Relaxed structures: W2Ru3Co3

One point defect at a time was put into W2Ru3Co3: Co vacancy; W-on-Co antisite; W vacancy (site 1 of 2). The perfect cell has 24 atoms. Its lattice was held, and the atoms relaxed.

W2Ru3Co3 (P-6m2), relaxed in r2SCAN:
{"group": "P-6m2", "cell": {"a": 5.312, "c": 4.187}, "sites": [["Co", "3j", 0.3293, 0.1647, 0], ["Ru", "3k", 0.5052, 0.0104, 0.5], ["W", "1b", 0, 0, 0.5], ["W", "1c", "1/3", "2/3", 0]]}

W2Ru3Co3 (P-6m2), relaxed in PBEsol:
{"group": "P-6m2", "cell": {"a": 5.292, "c": 4.174}, "sites": [["Co", "3j", 0.3297, 0.1648, 0], ["Ru", "3k", 0.5053, 0.0106, 0.5], ["W", "1b", 0, 0, 0.5], ["W", "1c", "1/3", "2/3", 0]]}

A neutral Co vacancy in W2Ru3Co3 (P-6m2), 24-atom cell, relaxed in r2SCAN:
23
Lattice="2.6558 -4.6 -4.1873 -5.3116 0 -4.1873 2.6558 4.6 -4.1873" pbc="T T T"
W -0.007 -0.018 -10.422
Co -1.352 0.819 -8.367
Co 1.352 0.819 -8.382
W 0 3.041 -8.375
Ru -0.01 -4.558 -6.279
Ru -1.27 -2.316 -6.299
Ru 1.275 -2.321 -6.302
Ru -2.645 0.042 -6.282
W 0.007 -0.018 -6.327
Ru 2.656 0.043 -6.281
Ru -3.93 2.279 -6.26
Ru -1.386 2.284 -6.262
Ru 1.371 2.283 -6.285
Ru 3.941 2.283 -6.277
Co 1.356 -3.837 -4.185
Co 0.021 -1.498 -4.193
W 2.659 -1.543 -4.192
Co -4.035 0.709 -4.172
Co -1.277 0.709 -4.202
Co 1.3 0.763 -4.19
W -0.003 3.057 -4.182
Co 2.635 3.102 -4.182
W 0 -0.005 -2.094

A neutral Co vacancy in W2Ru3Co3 (P-6m2), 24-atom cell, relaxed in PBEsol:
23
Lattice="2.646 -4.583 -4.1744 -5.292 0 -4.1744 2.646 4.583 -4.1744" pbc="T T T"
W -0.006 -0.023 -10.387
W -2.635 -1.534 -8.352
Co 1.351 0.814 -8.354
W 2.635 -1.534 -8.345
Co -1.351 0.814 -8.344
W 0 3.031 -8.349
Ru -0.008 -4.539 -6.261
Ru -1.266 -2.311 -6.277
Ru 1.273 -2.314 -6.277
Ru -2.638 0.044 -6.262
W 0.006 -0.023 -6.311
Ru 2.646 0.046 -6.262
Ru 1.365 2.274 -6.264
Ru 3.927 2.274 -6.259
Ru -3.919 2.269 -6.246
Ru -1.38 2.272 -6.246
Co 1.352 -3.824 -4.168
Co 0.019 -1.493 -4.181
Co -4.016 0.712 -4.159
Co -1.276 0.712 -4.19
Co 1.294 0.759 -4.181
Co 2.627 3.09 -4.168
W 0 -0.005 -2.087

A neutral W-on-Co antisite in W2Ru3Co3 (P-6m2), 24-atom cell, relaxed in r2SCAN:
24
Lattice="2.6558 -4.6 -4.1873 -5.3116 0 -4.1873 2.6558 4.6 -4.1873" pbc="T T T"
W -0.006 0.052 -10.595
W 0 -1.556 -8.375
Co -1.325 0.722 -8.387
Co 1.325 0.722 -8.362
Co 3.965 0.764 -8.381
Ru -0.011 -4.545 -6.279
Ru -1.305 -2.317 -6.25
Ru 1.31 -2.314 -6.261
Ru 2.656 0.04 -6.281
Ru -2.644 0.055 -6.283
Ru -3.966 2.286 -6.301
Ru -1.351 2.283 -6.312
Ru 1.373 2.281 -6.297
Ru 3.938 2.281 -6.265
W 0.006 0.052 -6.154
W -2.656 -1.524 -4.187
Co 0.008 -1.539 -4.192
W 2.589 -1.509 -4.164
Co -3.997 0.725 -4.208
Co -1.314 0.725 -4.166
Co 1.347 0.764 -4.18
W 0.067 3.091 -4.21
Co 2.648 3.061 -4.182
W 0 -0.001 -2.094

A neutral W-on-Co antisite in W2Ru3Co3 (P-6m2), 24-atom cell, relaxed in PBEsol:
24
Lattice="2.646 -4.583 -4.1744 -5.292 0 -4.1744 2.646 4.583 -4.1744" pbc="T T T"
W -0.005 0.047 -10.554
Co -1.324 0.721 -8.359
Co 3.949 0.762 -8.355
W 0 -1.549 -8.349
Co 1.324 0.721 -8.338
Ru -0.01 -4.526 -6.261
Ru 2.646 0.041 -6.262
Ru -2.636 0.057 -6.262
Ru -3.951 2.277 -6.28
Ru -1.346 2.275 -6.291
Ru 1.368 2.272 -6.277
Ru -1.3 -2.308 -6.232
Ru 1.305 -2.306 -6.243
Ru 3.924 2.272 -6.246
W 0.005 0.047 -6.144
W -2.646 -1.518 -4.174
Co 0.006 -1.534 -4.18
W 2.579 -1.504 -4.152
Co -3.985 0.724 -4.194
Co -1.307 0.724 -4.154
Co 1.343 0.762 -4.168
Co 2.64 3.049 -4.169
W 0.067 3.079 -4.197
W 0 -0.004 -2.087

A neutral W vacancy (site 1 of 2) in W2Ru3Co3 (P-6m2), 24-atom cell, spin-polarized, relaxed in r2SCAN:
{"group": "R32", "cell": {"a": 9.2, "c": 12.562}, "sites": [["Co", "9d", 0, 0.8331, 0], ["Co", "18f", 0.001, 0.8409, 0.6631], ["Ru", "9e", 0, 0.5048, 0.5], ["Ru", "18f", 0.0016, 0.5064, 0.1643], ["W", "6c", 0, 0, 0.1628], ["W", "9d", 0, 0.3314, 0]]}

A neutral W vacancy (site 1 of 2) in W2Ru3Co3 (P-6m2), 24-atom cell, spin-polarized, relaxed in PBEsol:
{"group": "R32", "cell": {"a": 9.166, "c": 12.523}, "sites": [["Co", "9d", 0, 0.8362, 0], ["Co", "18f", 0.0025, 0.8423, 0.6649], ["Ru", "9e", 0, 0.5068, 0.5], ["Ru", "18f", 0.0022, 0.5068, 0.1642], ["W", "6c", 0, 0, 0.1648], ["W", "9d", 0, 0.3327, 0]]}
